NiRhF6 (P312)

The starting structure is a calculated one from the Alexandria database (agm005784420).

How was it computed?
The geometry is from r2SCAN (VASP, 520 eV cutoff) under symmetry constraints. Single-point runs followed with the hybrid HSE06 (VASP). Values from PBEsol (Quantum ESPRESSO) follow a separate relaxation.

Computing times, on virtual CPUs of a shared Intel Xeon server
Method | k-points | One run
r2SCAN (VASP) | 9×9×8 | not given
PBEsol (Quantum ESPRESSO) | 9×9×8 | 1.9 min on 8 CPUs
TPSS (VASP) | 9×9×8 | not given
r2SCAN-L (VASP) | 9×9×8 | not given
HSE06 (VASP) | 5×5×4 | not given
HSEsol (VASP) | 5×5×4 | not given
RPA@r2SCAN (VASP) | n/a | not given
One run is the wall time to compute the 8-atom cell from scratch, at fixed geometry with those k-points, plus any analysis of its bands, orbitals and charges, which differs between methods. The RPA's time for a cell covers about twenty starts of its program, on the primitive cell and several k-meshes, which count as one run.

The spins were started parallel, and another order may lie lower.

What does the calculation predict?
Property | Method and value
Band gap (eV) | r2SCAN gives 0.19, HSE06 gives 1.90, PBEsol gives 0.00
Formation energy (eV/atom) | r2SCAN gives −1.923, PBEsol gives −1.558
Spin moment per atom (μB) | r2SCAN gives 0.37, HSE06 gives 0.37, PBEsol gives 0.36
Volume per atom (Å³) | r2SCAN gives 11.28, PBEsol gives 11.13

The r2SCAN gap is so narrow that the bands may be crossed or inverted. PBEsol+DMFT in the program w2dynamics has no result, as its self-consistent loop didn't settle.

What is known of its stability?
At 0 K, the machine-learned potential PET-OMat-S finds no imaginary vibration in a supercell of 64 atoms. The RPA's numerical error is about 5 meV per atom in a crystal with a clear gap and 15 in one without (40 in a magnetic metal), or at times three times that, so it doesn't resolve smaller differences. Its formation energies count from magnetic elements whose own energies can be 0.1 to 0.2 eV per atom off. In RPA@r2SCAN (VASP), at the r2SCAN geometry, this crystal's formation energy from the elements is −1.672 eV/atom.

Where are the atoms?
data_NiRhF6
_symmetry_space_group_name_H-M 'P312'
_symmetry_Int_Tables_number 149
_cell_length_a 4.784
_cell_length_b 4.784
_cell_length_c 4.553
_cell_angle_alpha 90
_cell_angle_beta 90
_cell_angle_gamma 120
loop_
_atom_site_label
_atom_site_fract_x
_atom_site_fract_y
_atom_site_fract_z
F1 0.0064 0.3408 0.2501
Ni1 0 0 0
Rh1 0.3333 0.6667 0.5